Computed properties of Ba4TeSI2 (Imma)

This crystal was derived from Ba4TeSI2 (P2/m) by rearranging the Te and I atoms into a pattern of space group Imma.

How was it computed?
VASP relaxed the cell in r2SCAN, with PBE PAW potentials (S, Te, I, Ba_sv_GW), a 520 eV cutoff, Gaussian smearing of 0.1 eV. That geometry also served for the hybrid HSE06 (VASP). A copy was also relaxed with PBEsol (GPAW).

Computing times, on virtual CPUs of a shared Intel Xeon server
Method | k-points | One run
r2SCAN (VASP) | 4×4×4 | not given
r2SCAN (GPAW) | 4×4×4 | 33 min on 8 CPUs
PBEsol (GPAW) | 4×4×4 | 3 min on 8 CPUs
HSE06 (VASP) | 4×4×4 | not given
One run is the wall time to compute the 16-atom cell from scratch, at fixed geometry with those k-points, plus any analysis of its bands, orbitals and charges, which differs between methods. HSE06 (VASP) takes its exact exchange from every second k-point along each axis.

The formation energy's elemental references include the I2 molecule and the S8 molecule. HSE06 tends to make a metal's bands too wide and its moments too large, so a GGA is often nearer to measurement. The density of states is a broadened average over interpolated bands, and can be 20% or more from the value at the Fermi level itself.

Where are the atoms?
data_Ba4TeSI2
_symmetry_space_group_name_H-M 'Imma'
_symmetry_Int_Tables_number 74
_cell_length_a 9.544
_cell_length_b 13.727
_cell_length_c 9.859
_cell_angle_alpha 90
_cell_angle_beta 90
_cell_angle_gamma 90
loop_
_atom_site_label
_atom_site_fract_x
_atom_site_fract_y
_atom_site_fract_z
S1 0.25 0.25 0.25
Te1 0 0 0
I1 0 0 0.5
I2 0.25 0.25 0.75
Ba1 0 0.25 0.4649
Ba2 0 0.25 0.0339
Ba3 0.25 0.0183 0.25

What does the calculation predict?
Property | Method and value
Formation energy (eV/atom) | r2SCAN gives −1.984, PBEsol gives −1.773
Volume per atom (Å³) | r2SCAN gives 40.36, PBEsol gives 38.55
Density of states within 0.4 eV of E_F (states/eV per atom) | r2SCAN gives 0.45, HSE06 gives 0.40, PBEsol gives 0.44

It has no band gap in r2SCAN, and the states at the Fermi level are mainly Ba d. It has none in HSE06 either.

What is known of its stability?
At 0 K, the machine-learned potential MACE-MPA-0 finds no imaginary vibration at the zone centre. In r2SCAN another ordering, of space group P2/m, lies 4 meV/atom lower.